Relaxed structures: SrPbTi2O6

A uniaxial stress strained SrPbTi2O6 along [010]. Positive strain is tensile. Indices refer to the conventional cell of the ordered crystal (Pmm2). On the tetragonal axes of the simpler crystal in which Sr and Pb aren't told apart, [010] is of the type <100>. The atoms and the rest of the lattice relaxed, so that the only stress is the imposed one.

SrPbTi2O6 (Pmm2), +1.2% uniaxial strain along [010], relaxed in PBE (VASP):
{"group": "Pmm2", "cell": {"a": 3.818, "b": 7.771, "c": 4.649}, "sites": [["O", "1c", 0.5, 0, 0.5075], ["O", "1d", 0.5, 0.5, 0.5058], ["O", "2g", 0, 0.2502, 0.5114], ["O", "2h", 0.5, 0.2723, 0.0286], ["Pb", "1a", 0, 0, 0.8333], ["Sr", "1b", 0, 0.5, 0.8806], ["Ti", "2h", 0.5, 0.2564, 0.4061]]}

SrPbTi2O6 (Pmm2), +2.4% uniaxial strain along [010], relaxed in PBE (VASP):
{"group": "Pmm2", "cell": {"a": 3.83, "b": 7.863, "c": 4.515}, "sites": [["O", "1c", 0.5, 0, 0.5052], ["O", "1d", 0.5, 0.5, 0.4996], ["O", "2g", 0, 0.2507, 0.5108], ["O", "2h", 0.5, 0.27, 0.0208], ["Pb", "1a", 0, 0, 0.8415], ["Sr", "1b", 0, 0.5, 0.8895], ["Ti", "2h", 0.5, 0.256, 0.4103]]}

SrPbTi2O6 (Pmm2), +3.6% uniaxial strain along [010], relaxed in PBE (VASP) (doubtful):
{"group": "Pmm2", "cell": {"a": 3.897, "b": 7.955, "c": 4.174}, "sites": [["O", "1c", 0.5, 0, 0.5], ["O", "1d", 0.5, 0.5, 0.4854], ["O", "2g", 0, 0.2529, 0.4987], ["O", "2h", 0.5, 0.2627, 0.9965], ["Pb", "1a", 0, 0, 0.8708], ["Sr", "1b", 0, 0.5, 0.9225], ["Ti", "2h", 0.5, 0.2542, 0.4252]]}

SrPbTi2O6 (Pmm2), +3.6% uniaxial strain along [010], other dimensions held, relaxed in PBE (VASP):
{"group": "Pmm2", "cell": {"a": 3.821, "b": 7.955, "c": 4.721}, "sites": [["O", "1c", 0.5, 0, 0.5022], ["O", "1d", 0.5, 0.5, 0.5072], ["O", "2g", 0, 0.2511, 0.5155], ["O", "2h", 0.5, 0.2784, 0.0372], ["Pb", "1a", 0, 0, 0.816], ["Sr", "1b", 0, 0.5, 0.8762], ["Ti", "2h", 0.5, 0.2597, 0.4063]]}
